Computed properties of AgBGeS4 (I-4)

AgBGeS4 was modelled from AgBGeO4 (I-4) by replacing O by S.

The geometry is from HSE06 (VASP, 520 eV cutoff) under symmetry constraints. Single-point runs followed with RPA@r2SCAN (VASP). Values from r2SCAN (VASP) follow a separate relaxation.

Computing times, on virtual CPUs of a shared Intel Xeon server
Method | k-points | One run
HSE06 (VASP) | 3×3×3 | 3.7 min on 2 CPUs
r2SCAN (VASP) | 6×6×6 | 3.7 min on 1 CPU
DD-RSH-CAM (VASP) | 3×3×3 | 97 s on 4 CPUs
RPA@r2SCAN (VASP) | n/a | 75 min on 16 CPUs
HSE06+BSE (VASP) | 6×6×6 | 24 min on 16 CPUs
One run is the wall time to compute the 7-atom cell from scratch, at fixed geometry with those k-points, plus any analysis of its bands, orbitals and charges, which differs between methods. One run of DD-RSH-CAM (VASP) leaves out the run for its permittivity. Semilocal runs correct the energies, forces and stresses of HSE06 (VASP) for a coarse k-mesh, and a single run's time leaves them out. The time of a method with +BSE in its name includes its semilocal bands and screening, but not the run whose gap it borrows. The RPA's time for a cell covers about twenty starts of its program, on the primitive cell and several k-meshes, which count as one run.

The formation energy's elemental references include the S8 molecule. The RPA's numerical error is about 5 meV per atom in a crystal with a clear gap and 15 in one without, or at times three times that, so it doesn't resolve smaller differences. Optical values are for the mean permittivity over polarisations, from direct transitions, broadened by 0.1 eV or more, and lack excitons, local fields and phonons. They have a k-mesh of their own (12×12×12), which can leave them a few per cent off. For HSE06 they come from its own bands, often on a coarser mesh. The onset of absorption is not the band gap. In tests on known crystals, it was typically 23% too low in PBEsol and 8% too low in r2SCAN, but 9% too high with the hybrid HSE06. The HSE06 k-mesh is coarse, which can put its gap about 0.05 eV off.

The crystal is tetragonal (I-4). Its primitive cell in JSON:
{"lattice_angstrom": [[-2.8175, 2.8175, 4.412], [2.8175, -2.8175, 4.412], [2.8175, 2.8175, -4.412]], "species": ["B", "S", "S", "S", "S", "Ge", "Ag"], "fractional": [[0.25, 0.75, 0.5], [0.1669, 0.6233, 0.0791], [0.3767, 0.4558, 0.5436], [0.5442, 0.0877, 0.9209], [0.9123, 0.8331, 0.4564], [0.5, 0.5, 0.0], [0.0, 0.0, 0.0]]}

Method | Band gap (eV) | Formation energy (eV/atom) | Volume per atom (Å³) | Onset of strong absorption (10 per μm), in eV
HSE06 | 3.12 | −0.365 | 20.01 | 3.43
r2SCAN | 2.22 | −0.392 | 19.98 | 2.54
RPA@r2SCAN | n/a | −0.473 | n/a | n/a

In HSE06 the gap is indirect. VdW-DF2 in the program VASP disagrees on the volume per atom, giving 22.03 Å³. Excitons were added by the Bethe-Salpeter equation (HSE06+BSE, in VASP), on r2SCAN bands moved rigidly to the gap of HSE06. The equation's k-mesh and limited bands can put its refractive index 5% off, or 10% near the absorption edge. HSE06's gap is often 1 to 3 eV too narrow in a wide-gap crystal, and about 1 eV in a thin film, which puts the excitons too low by as much, and an index up to 15% too high. In HSE06+BSE, the mean refractive index at 589 nm is 2.84.